Relaxed structures from a DFT study of 2H-WSe2 (P63/mmc) with P on 6.25% of the Se sites (2.0×10²¹ cm⁻³); bulk layered crystal, periodic array of neutral dopants, at the undoped r2SCAN+rVV10 lattice

They can include metastable forms, forms that only their symmetry keeps from distorting, and reference structures, such as a clean host or a free molecule. Many lattices were held, and may come from another functional.

A doped cell at another concentration (1 P, 47 Se and 24 W atoms), relaxed in r2SCAN+rVV10 on the undoped crystal's lattice:
72
Lattice="-9.9001 -5.7158 0 -9.9001 5.7158 0 0 0 -13.1509" pbc="T T T"
Se -13.2 -1.91 -11.521
Se -9.9 -1.91 -11.521
Se -6.599 -1.909 -11.521
Se -18.151 0.948 -11.52
Se -14.849 0.949 -11.521
Se -11.55 0.949 -11.52
Se -8.251 0.949 -11.521
Se -4.949 0.948 -11.52
Se -1.65 0.949 -11.521
Se -13.2 3.806 -11.521
Se -9.9 3.806 -11.522
Se -6.601 3.807 -11.521
W -9.902 -3.816 -9.85
W -14.85 -0.957 -9.852
W -11.55 -0.957 -9.852
W -8.25 -0.957 -9.852
W -4.948 -0.958 -9.85
W -16.5 1.901 -9.852
W -13.2 1.903 -9.85
W -9.9 1.903 -9.85
W -6.6 1.901 -9.852
W -3.298 1.9 -9.85
W -11.55 4.759 -9.852
W -8.252 4.758 -9.85
Se -13.2 -1.91 -8.185
Se -9.9 -1.91 -8.185
Se -6.6 -1.91 -8.185
Se -18.15 0.948 -8.184
Se -14.85 0.949 -8.185
Se -11.55 0.949 -8.184
Se -8.25 0.949 -8.185
Se -4.949 0.948 -8.184
Se -1.65 0.943 -8.179
Se -13.195 3.809 -8.18
Se -9.905 3.809 -8.179
Se -6.6 3.806 -8.185
Se -9.903 -3.824 -4.96
Se -6.589 -3.804 -4.966
Se -14.846 -0.951 -4.965
Se -11.547 -0.961 -4.966
Se -8.246 -0.952 -4.965
Se -4.93 -0.949 -4.959
Se -13.187 1.92 -4.96
Se -9.906 1.919 -4.959
Se -6.604 1.911 -4.966
Se -3.29 1.891 -4.959
Se -8.262 4.767 -4.96
P -1.646 -0.951 -4.828
W -8.236 -4.755 -3.299
W -16.498 -1.902 -3.299
W -13.197 -1.907 -3.299
W -9.896 -1.908 -3.299
W -6.594 -1.902 -3.299
W -3.267 -1.887 -3.295
W -11.547 0.942 -3.3
W -1.647 0.92 -3.295
W -14.843 0.955 -3.299
W -8.249 0.955 -3.299
W -4.958 0.96 -3.299
W -9.926 3.829 -3.296
Se -9.889 -3.812 -1.633
Se -6.59 -3.805 -1.631
Se -14.846 -0.951 -1.634
Se -11.546 -0.959 -1.631
Se -8.247 -0.952 -1.634
Se -18.145 -0.943 -1.633
Se -4.947 -0.943 -1.633
Se -13.19 1.902 -1.633
Se -9.903 1.902 -1.633
Se -6.603 1.91 -1.63
Se -3.304 1.903 -1.633
Se -11.546 4.764 -1.586

A doped cell (W8PSe15), relaxed in r2SCAN+rVV10 on the undoped crystal's lattice:
{"group": "P3m1", "cell": {"a": 6.6, "c": 13.151}, "sites": [["P", "1b", "1/3", "2/3", 0.6302], ["Se", "1a", 0, 0, 0.1262], ["Se", "1a", 0, 0, 0.3797], ["Se", "1b", "1/3", "2/3", 0.8752], ["Se", "3d", 0.0014, 0.5007, 0.38], ["Se", "3d", 0.3317, 0.1658, 0.8713], ["Se", "3d", 0.3345, 0.1672, 0.6189], ["Se", "3d", 0.5002, 0.0004, 0.126], ["W", "1a", 0, 0, 0.7445], ["W", "1b", "1/3", "2/3", 0.2528], ["W", "3d", 0.0059, 0.503, 0.7446], ["W", "3d", 0.3337, 0.1668, 0.2533]]}
